Computed properties of CaLuNO (Pmma)

CaLuNO was derived from MgLaNO (Pmc21) by replacing La by Lu, then replacing Mg by Ca.

Our DFT code relaxed the cell in r2SCAN, with our DFT code's soft PAW datasets, plane waves to 500 eV, Gaussian smearing of 0.02 eV. That geometry also served for the hybrid HSE06 (our DFT code). A copy was also relaxed with PBEsol (our DFT code).

Computing times, on virtual CPUs of a shared AMD EPYC server
Method | k-points | One run
r2SCAN (our DFT code) | 6×4×5 | 39 s on 1 CPU
PBEsol (our DFT code) | 6×4×5 | 31 s on 1 CPU
r2SCAN+D4 (our DFT code) | 6×4×5 | 20 s on 1 CPU
r2SCAN-L (VASP) | 6×4×5 | not given
HSE06 (our DFT code) | 4×2×3 | 40 s on 1 CPU
DD-RSH-CAM (VASP) | 4×2×3 | not given
One run is the wall time to compute the 8-atom cell from scratch, at fixed geometry with those k-points, plus any analysis of its bands, orbitals and charges, which differs between methods. One run of DD-RSH-CAM (VASP) leaves out the run for its permittivity.

The crystal is orthorhombic (Pmma). Its primitive cell in extended XYZ format, in Å:
8
Lattice="3.9974 0 0 0 6.7787 0 0 0 4.7342" pbc="T T T"
N 0 1.066 2.178
N 0 5.713 4.545
O 1.999 2.144 4.545
O 1.999 4.635 2.178
Ca 1.999 2.246 2.178
Ca 1.999 4.533 4.545
Lu 0 1.099 4.545
Lu 0 5.68 2.178

Property | Method and value
Band gap (eV) | r2SCAN gives 1.77, HSE06 gives 2.48, PBEsol gives 1.35
Formation energy (eV/atom) | r2SCAN gives −2.452, PBEsol gives −2.285
Volume per atom (Å³) | r2SCAN gives 16.04, PBEsol gives 15.75
Mean static permittivity | r2SCAN gives 15.4, PBEsol gives 17.2
Bulk modulus (GPa) | PBEsol gives 112

In r2SCAN the gap is direct; the valence edge is mainly N p; the conduction edge is mainly Ca s and Lu s. The hybrid DD-RSH-CAM in the program VASP disagrees on the band gap, giving 3.23 eV. Local-orbital PBEsol+D3(BJ) in the program SIESTA has no result, as its relaxation didn't settle in 14 steps. Local-orbital PBEsol in the program CP2K has no result, as it failed a test of convergence.

At 0 K, r2SCAN finds no imaginary vibration at the zone centre.